Relaxed structures: Sr2HfNbO6

Hydrostatic pressure was applied to Sr2HfNbO6. The atoms and the lattice relaxed at each pressure.

Sr2HfNbO6 (P4/mmm), unstable to distortion according to a learned potential, relaxed in r2SCAN+D3(BJ)-ATM:
{"group": "P4/mmm", "cell": {"a": 4.068, "c": 8.154}, "sites": [["Hf", "1b", 0, 0, 0.5], ["Nb", "1a", 0, 0, 0], ["O", "2e", 0, 0.5, 0.5], ["O", "2f", 0, 0.5, 0], ["O", "2g", 0, 0, 0.2468], ["Sr", "2h", 0.5, 0.5, 0.2477]]}

Sr2HfNbO6 (P4/mmm), at 3 GPa, relaxed in r2SCAN:
{"group": "P4/mmm", "cell": {"a": 4.054, "c": 8.124}, "sites": [["Hf", "1b", 0, 0, 0.5], ["Nb", "1a", 0, 0, 0], ["O", "2e", 0, 0.5, 0.5], ["O", "2f", 0, 0.5, 0], ["O", "2g", 0, 0, 0.2469], ["Sr", "2h", 0.5, 0.5, 0.2478]]}

Sr2HfNbO6 (P4/mmm), at 3 GPa, relaxed in PBEsol:
{"group": "P4/mmm", "cell": {"a": 4.039, "c": 8.089}, "sites": [["Hf", "1b", 0, 0, 0.5], ["Nb", "1a", 0, 0, 0], ["O", "2e", 0, 0.5, 0.5], ["O", "2f", 0, 0.5, 0], ["O", "2g", 0, 0, 0.2465], ["Sr", "2h", 0.5, 0.5, 0.2477]]}

Sr2HfNbO6 (P4/mmm), at 3 GPa, relaxed in r2SCAN+D3(BJ)-ATM:
{"group": "P4/mmm", "cell": {"a": 4.047, "c": 8.11}, "sites": [["Hf", "1b", 0, 0, 0.5], ["Nb", "1a", 0, 0, 0], ["O", "2e", 0, 0.5, 0.5], ["O", "2f", 0, 0.5, 0], ["O", "2g", 0, 0, 0.2469], ["Sr", "2h", 0.5, 0.5, 0.2478]]}

Sr2HfNbO6 (P4/mmm), at 6 GPa, relaxed in r2SCAN:
{"group": "P4/mmm", "cell": {"a": 4.034, "c": 8.083}, "sites": [["Hf", "1b", 0, 0, 0.5], ["Nb", "1a", 0, 0, 0], ["O", "2e", 0, 0.5, 0.5], ["O", "2f", 0, 0.5, 0], ["O", "2g", 0, 0, 0.2469], ["Sr", "2h", 0.5, 0.5, 0.2479]]}

Sr2HfNbO6 (P4/mmm), at 6 GPa, relaxed in PBEsol:
{"group": "P4/mmm", "cell": {"a": 4.018, "c": 8.047}, "sites": [["Hf", "1b", 0, 0, 0.5], ["Nb", "1a", 0, 0, 0], ["O", "2e", 0, 0.5, 0.5], ["O", "2f", 0, 0.5, 0], ["O", "2g", 0, 0, 0.2465], ["Sr", "2h", 0.5, 0.5, 0.2479]]}

Sr2HfNbO6 (P4/mmm), at 6 GPa, relaxed in r2SCAN+D3(BJ)-ATM:
{"group": "P4/mmm", "cell": {"a": 4.027, "c": 8.069}, "sites": [["Hf", "1b", 0, 0, 0.5], ["Nb", "1a", 0, 0, 0], ["O", "2e", 0, 0.5, 0.5], ["O", "2f", 0, 0.5, 0], ["O", "2g", 0, 0, 0.2469], ["Sr", "2h", 0.5, 0.5, 0.248]]}

Sr2HfNbO6 (P4/mmm), at 9 GPa, relaxed in r2SCAN:
{"group": "P4/mmm", "cell": {"a": 4.015, "c": 8.044}, "sites": [["Hf", "1b", 0, 0, 0.5], ["Nb", "1a", 0, 0, 0], ["O", "2e", 0, 0.5, 0.5], ["O", "2f", 0, 0.5, 0], ["O", "2g", 0, 0, 0.2469], ["Sr", "2h", 0.5, 0.5, 0.2481]]}

Sr2HfNbO6 (P4/mmm), at 9 GPa, relaxed in PBEsol:
{"group": "P4/mmm", "cell": {"a": 4.0, "c": 8.009}, "sites": [["Hf", "1b", 0, 0, 0.5], ["Nb", "1a", 0, 0, 0], ["O", "2e", 0, 0.5, 0.5], ["O", "2f", 0, 0.5, 0], ["O", "2g", 0, 0, 0.2466], ["Sr", "2h", 0.5, 0.5, 0.248]]}

Sr2HfNbO6 (P4/mmm), at 9 GPa, relaxed in r2SCAN+D3(BJ)-ATM:
{"group": "P4/mmm", "cell": {"a": 4.009, "c": 8.031}, "sites": [["Hf", "1b", 0, 0, 0.5], ["Nb", "1a", 0, 0, 0], ["O", "2e", 0, 0.5, 0.5], ["O", "2f", 0, 0.5, 0], ["O", "2g", 0, 0, 0.2469], ["Sr", "2h", 0.5, 0.5, 0.2481]]}
